Relaxed structures: SrGeP2O8

In SrGeP2O8, every Sr atom was replaced by Mg, Ca or Ba. Each began in the structure of SrGeP2O8, and the atoms and the lattice relaxed within its symmetry.

SrGeP2O8 (C2/m), relaxed in SCAN+rVV10 (VASP):
{"group": "C2/m", "cell": {"a": 7.783, "b": 5.081, "c": 7.307, "beta": 94.65}, "sites": [["Ge", "2c", 0, 0, 0.5], ["O", "4i", 0.1895, 0.5, 0.102], ["O", "4i", 0.234, 0, 0.5464], ["O", "8j", 0.0156, 0.2523, 0.3119], ["P", "4i", 0.1298, 0.5, 0.2924], ["Sr", "2a", 0, 0, 0]]}

SrGeP2O8 (C2/m), relaxed in LDA (SIESTA):
{"group": "C2/m", "cell": {"a": 7.646, "b": 5.085, "c": 7.214, "beta": 95.2}, "sites": [["Ge", "2c", 0, 0, 0.5], ["O", "4i", 0.1891, 0.5, 0.0983], ["O", "4i", 0.2413, 0, 0.5361], ["O", "8j", 0.0058, 0.2514, 0.3063], ["P", "4i", 0.1256, 0.5, 0.2914], ["Sr", "2a", 0, 0, 0]]}

MgGeP2O8 (C2/m), relaxed in HSE06 (VASP):
{"group": "C2/m", "cell": {"a": 7.702, "b": 5.124, "c": 6.418, "beta": 91.53}, "sites": [["Ge", "2c", 0, 0, 0.5], ["Mg", "2a", 0, 0, 0], ["O", "4i", 0.2325, 0, 0.4581], ["O", "4i", 0.2497, 0, 0.0653], ["O", "8j", 0.0346, 0.2527, 0.7181], ["P", "4i", 0.1535, 0.5, 0.7326]]}

MgGeP2O8 (C2/m), relaxed in SCAN+rVV10 (VASP):
{"group": "C2/m", "cell": {"a": 7.625, "b": 5.13, "c": 6.279, "beta": 90.82}, "sites": [["Ge", "2c", 0, 0, 0.5], ["Mg", "2a", 0, 0, 0], ["O", "4i", 0.2369, 0, 0.4614], ["O", "4i", 0.246, 0.5, 0.943], ["O", "8j", 0.0293, 0.2523, 0.7233], ["P", "4i", 0.1495, 0.5, 0.7371]]}

MgGeP2O8 (C2/m), relaxed in LDA (SIESTA):
{"group": "C2/m", "cell": {"a": 7.557, "b": 5.129, "c": 6.255, "beta": 90.27}, "sites": [["Ge", "2c", 0, 0, 0.5], ["Mg", "2a", 0, 0, 0], ["O", "4i", 0.2417, 0.5, 0.9467], ["O", "4i", 0.2424, 0, 0.4686], ["O", "8j", 0.0224, 0.2511, 0.7263], ["P", "4i", 0.1464, 0.5, 0.7374]]}

CaGeP2O8 (C2/m), relaxed in SCAN+rVV10 (VASP):
{"group": "C2/m", "cell": {"a": 7.686, "b": 5.1, "c": 6.949, "beta": 93.06}, "sites": [["Ca", "2a", 0, 0, 0], ["Ge", "2c", 0, 0, 0.5], ["O", "4i", 0.2033, 0.5, 0.0849], ["O", "4i", 0.2357, 0, 0.5452], ["O", "8j", 0.0183, 0.2516, 0.3009], ["P", "4i", 0.1341, 0.5, 0.2819]]}

CaGeP2O8 (C2/m), relaxed in LDA (SIESTA):
{"group": "C2/m", "cell": {"a": 7.563, "b": 5.103, "c": 6.868, "beta": 93.47}, "sites": [["Ca", "2a", 0, 0, 0], ["Ge", "2c", 0, 0, 0.5], ["O", "4i", 0.2041, 0.5, 0.0813], ["O", "4i", 0.2427, 0, 0.5353], ["O", "8j", 0.01, 0.2504, 0.2953], ["P", "4i", 0.131, 0.5, 0.2808]]}

BaGeP2O8 (C2/m), relaxed in SCAN+rVV10 (VASP):
{"group": "C2/m", "cell": {"a": 7.893, "b": 5.084, "c": 7.68, "beta": 95.44}, "sites": [["Ba", "2a", 0, 0, 0], ["Ge", "2c", 0, 0, 0.5], ["O", "4i", 0.1815, 0.5, 0.1198], ["O", "4i", 0.2318, 0, 0.5472], ["O", "8j", 0.0156, 0.2534, 0.3228], ["P", "4i", 0.1282, 0.5, 0.3033]]}

BaGeP2O8 (C2/m), relaxed in LDA (SIESTA):
{"group": "C2/m", "cell": {"a": 7.735, "b": 5.091, "c": 7.569, "beta": 96.34}, "sites": [["Ba", "2a", 0, 0, 0], ["Ge", "2c", 0, 0, 0.5], ["O", "4i", 0.1806, 0.5, 0.1167], ["O", "4i", 0.2398, 0, 0.5355], ["O", "8j", 0.0039, 0.2526, 0.3167], ["P", "4i", 0.1225, 0.5, 0.3024]]}

CaGeP2O8 (C2/m), held on the lattice of SrGeP2O8, relaxed in HSE06 (VASP):
{"group": "C2/m", "cell": {"a": 7.917, "b": 5.076, "c": 7.381, "beta": 93.68}, "sites": [["Ca", "2a", 0, 0, 0], ["Ge", "2c", 0, 0, 0.5], ["O", "4i", 0.2045, 0.5, 0.1018], ["O", "4i", 0.2262, 0, 0.5539], ["O", "8j", 0.0279, 0.2511, 0.3094], ["P", "4i", 0.14, 0.5, 0.2888]]}

CaGeP2O8 (C2/m), held on the lattice of SrGeP2O8, relaxed in PBEsol (VASP):
{"group": "C2/m", "cell": {"a": 7.855, "b": 5.103, "c": 7.335, "beta": 94.07}, "sites": [["Ca", "2a", 0, 0, 0], ["Ge", "2c", 0, 0, 0.5], ["O", "4i", 0.2047, 0.5, 0.0979], ["O", "4i", 0.2308, 0, 0.5481], ["O", "8j", 0.0229, 0.2495, 0.3044], ["P", "4i", 0.1374, 0.5, 0.2864]]}

CaGeP2O8 (C2/m), held on the lattice of SrGeP2O8, relaxed in r2SCAN (VASP):
{"group": "C2/m", "cell": {"a": 7.852, "b": 5.089, "c": 7.353, "beta": 94.32}, "sites": [["Ca", "2a", 0, 0, 0], ["Ge", "2c", 0, 0, 0.5], ["O", "4i", 0.2009, 0.5, 0.1001], ["O", "4i", 0.2301, 0, 0.5506], ["O", "8j", 0.0229, 0.2507, 0.3071], ["P", "4i", 0.1361, 0.5, 0.2877]]}

CaGeP2O8 (C2/m), held on the lattice of SrGeP2O8, relaxed in SCAN+rVV10 (VASP):
{"group": "C2/m", "cell": {"a": 7.783, "b": 5.081, "c": 7.307, "beta": 94.65}, "sites": [["Ca", "2a", 0, 0, 0], ["Ge", "2c", 0, 0, 0.5], ["O", "4i", 0.1995, 0.5, 0.0987], ["O", "4i", 0.2322, 0, 0.5488], ["O", "8j", 0.0201, 0.2504, 0.3056], ["P", "4i", 0.134, 0.5, 0.2868]]}

CaGeP2O8 (C2/m), held on the lattice of SrGeP2O8, relaxed in LDA (SIESTA):
{"group": "C2/m", "cell": {"a": 7.645, "b": 5.085, "c": 7.215, "beta": 95.19}, "sites": [["Ca", "2a", 0, 0, 0], ["Ge", "2c", 0, 0, 0.5], ["O", "4i", 0.2003, 0.5, 0.0943], ["O", "4i", 0.2396, 0, 0.5393], ["O", "8j", 0.0115, 0.2487, 0.2988], ["P", "4i", 0.1303, 0.5, 0.2845]]}
